Relaxed structures: W2Mo2S7Se

One point defect at a time was put into W2Mo2S7Se: S vacancy (site 3 of 7); Se-on-S antisite (site 6 of 7); W-on-Mo antisite (next to 6 S). The perfect cell has 24 atoms. Its lattice was held, and the atoms relaxed.

A neutral S vacancy (site 3 of 7) in W2Mo2S7Se (Pm), 24-atom cell, relaxed in PBE+D3(BJ) (VASP):
23
Lattice="-5.4904 3.1704 -0.0004 5.4904 3.1704 0.0004 1.8224 3.1704 -12.1387" pbc="T T T"
W -0.893 4.755 -12.088
Mo -3.654 6.341 -12.101
Mo 1.834 6.341 -12.088
W -0.893 7.927 -12.088
S 2.758 4.753 -10.547
S 0.01 6.341 -10.519
S 5.506 6.341 -10.522
S 2.758 7.929 -10.547
S 1.803 3.17 -7.652
S 4.567 4.731 -7.649
S -0.923 4.781 -7.65
S 1.774 6.341 -7.645
Mo 0.914 1.613 -6.094
W 3.597 3.17 -6.106
Mo 0.914 4.728 -6.094
W 3.626 6.341 -6.095
S -0.959 4.753 -4.54
S 4.532 4.758 -4.54
S 1.82 6.341 -4.537
Se 0.939 1.596 -1.686
Se 0.939 4.745 -1.686
S -1.81 3.17 -1.51
S 3.677 3.17 -1.514

A neutral Se-on-S antisite (site 6 of 7) in W2Mo2S7Se (Pm), 24-atom cell, relaxed in PBE+D3(BJ) (VASP):
24
Lattice="-5.4904 3.1704 -0.0004 5.4904 3.1704 0.0004 1.8224 3.1704 -12.1387" pbc="T T T"
Mo 1.819 3.169 -12.102
W -0.911 4.756 -12.101
Mo 1.819 6.342 -12.102
W -0.909 7.926 -12.099
S 2.74 4.756 -10.56
S 2.744 7.926 -10.554
S -0.003 6.337 -10.534
S 5.487 6.345 -10.534
Se 4.571 4.756 -7.796
S 1.822 3.171 -7.633
S -0.923 4.756 -7.633
S 1.822 6.34 -7.633
W -1.85 3.183 -6.071
Mo -4.566 4.756 -6.071
Mo 0.91 4.756 -6.071
W -1.85 6.329 -6.071
S 1.824 3.173 -4.507
S -0.925 4.756 -4.504
S 4.564 4.756 -4.53
S 1.824 6.339 -4.507
Se 0.917 1.585 -1.689
Se 0.917 4.756 -1.69
S -1.826 3.171 -1.524
S 3.664 3.17 -1.523

A neutral W-on-Mo antisite (next to 6 S) in W2Mo2S7Se (Pm), 24-atom cell, relaxed in PBE+D3(BJ) (VASP):
24
Lattice="-5.4904 3.1704 -0.0004 5.4904 3.1704 0.0004 1.8224 3.1704 -12.1387" pbc="T T T"
Mo 1.816 3.17 -12.085
W -0.911 4.756 -12.084
W 4.579 4.756 -12.084
Mo 1.816 6.341 -12.085
S 2.742 4.756 -10.543
S -0.008 6.341 -10.516
S 5.483 6.341 -10.515
S 2.742 7.926 -10.541
S 1.825 3.17 -7.666
S -0.921 4.756 -7.667
S 4.57 4.756 -7.666
S 1.825 6.341 -7.666
Mo 0.908 4.756 -6.1
W -1.838 6.336 -6.103
W 3.653 6.346 -6.103
W 0.914 7.926 -6.101
S 1.828 3.17 -4.538
S -0.925 4.756 -4.534
S 4.566 4.756 -4.535
S 1.828 6.341 -4.538
Se 0.915 1.585 -1.675
Se 0.915 4.756 -1.675
S -1.828 3.17 -1.508
S 3.662 3.17 -1.508
